Hexagonal CoAuAl6 from first principles

CoAuAl6 was modelled from IrAgAl6 (P-6m2; itself made from IrAl3 by substitution) by replacing Ir by Co, then replacing Ag by Au.

PBE: plane-wave DFT (VASP), gave the structure
PET-OMat-S: machine-learned potential, relaxed for itself
RPBE: plane-wave DFT (GPAW), relaxed for itself

Computing times, on virtual CPUs of a shared server
Method | k-points | One run
PBE (VASP) | 9×9×5 | not given
RPBE (GPAW) | 9×9×5 | 92 s on 2 CPUs
r2SCAN (VASP) | 9×9×5 | not given
PET-OMat-S | n/a | under 1 s on 1 CPU
One run is the wall time to compute the 8-atom cell from scratch, at fixed geometry with those k-points, plus any analysis of its bands, orbitals and charges, which differs between methods.

A machine-learned potential finds that this structure, once disturbed, distorts and gains at least 100 meV per atom. The density of states is a broadened average over interpolated bands, and can be 20% or more from the value at the Fermi level itself. The properties listed below are for a state with no moment on Co.

The crystal is hexagonal (P-6m2). Its primitive cell in POSCAR format:
CoAuAl6
1.0
4.3282 0 0
-2.1641 3.7483 0
0 0 7.873
Al Au Co
6 1 1
Direct
0.6667 0.3333 0
0.6667 0.3333 0.5
0 0 0.3382
0.3333 0.6667 0.8072
0.3333 0.6667 0.1928
0 0 0.6618
0 0 0
0.3333 0.6667 0.5

Method | Formation energy (eV/atom) | Volume per atom (Å³) | Density of states at E_F (states/eV per atom)
PBE | −0.150 | 15.97 | 0.57
PET-OMat-S | −0.172 | 16.04 | n/a
RPBE | n/a | 16.37 | 0.57

It has no band gap in PBE, and the states at the Fermi level are mainly Co d and Al s. The force field EAM disagrees on the volume per atom, giving 17.80 Å³.

At 0 K, PET-OMat-S finds it unstable against strain.